Relaxed structures: LaPdGe2

The outermost plane of La on both faces of a (001) film of LaPdGe2 was replaced by Y, Nd or Lu. The film has 16 atoms in its cell. They relaxed, at the in-plane lattice that an earlier step gave it.

A (001) film of LaPdGe2, about 9 Å thick, relaxed in PBEsol:
16
Lattice="8.9135 0.0003 0 -1.0613 4.2179 0 0 0 19.5625" pbc="T T F"
Ge 4.267 1.074 6.399
Ge 0.004 2.243 6.543
Pd 2.427 2.853 6.542
La 6.024 3.758 6.63
La 1.819 0.458 8.634
Ge 3.661 3.164 8.625
Pd 5.38 1.354 8.741
Ge 7.768 1.954 8.701
Pd 2.472 2.864 10.822
Ge 4.191 1.055 10.938
Ge 0.084 2.264 10.861
La 6.034 3.761 10.928
La 1.828 0.46 12.933
Pd 5.425 1.365 13.021
Ge 7.849 1.975 13.019
Ge 3.585 3.144 13.164

A (001) film of LaPdGe2, about 9 Å thick, with Y for the outermost La, relaxed in PBEsol:
16
Lattice="8.9135 0.0003 0 -1.0613 4.2179 0 0 0 19.7653" pbc="T T F"
Ge 4.332 1.09 6.505
Ge -0.035 2.234 6.613
Pd 2.45 2.859 6.623
Y 6.041 3.763 6.958
La 1.811 0.456 8.679
Ge 3.663 3.164 8.723
Ge 7.772 1.955 8.804
Pd 5.394 1.357 8.859
Pd 2.459 2.861 10.906
Ge 4.189 1.054 11.042
Ge 0.08 2.263 10.962
La 6.042 3.763 11.086
Y 1.811 0.456 12.807
Pd 5.402 1.359 13.142
Ge 7.888 1.985 13.152
Ge 3.52 3.128 13.26

A (001) film of LaPdGe2, about 9 Å thick, with Lu for the outermost La, relaxed in PBEsol:
16
Lattice="8.9135 0.0003 0 -1.0613 4.2179 0 0 0 19.7653" pbc="T T F"
Ge 4.343 1.093 6.503
Ge -0.064 2.226 6.597
Pd 2.434 2.855 6.62
Lu 6.049 3.764 7.054
La 1.808 0.455 8.664
Ge 3.656 3.162 8.723
Ge 7.774 1.956 8.808
Pd 5.4 1.359 8.854
Pd 2.453 2.86 10.912
Ge 4.196 1.056 11.043
Ge 0.079 2.262 10.958
La 6.044 3.763 11.102
Lu 1.804 0.454 12.711
Pd 5.418 1.363 13.145
Ge 7.917 1.992 13.168
Ge 3.51 3.126 13.262
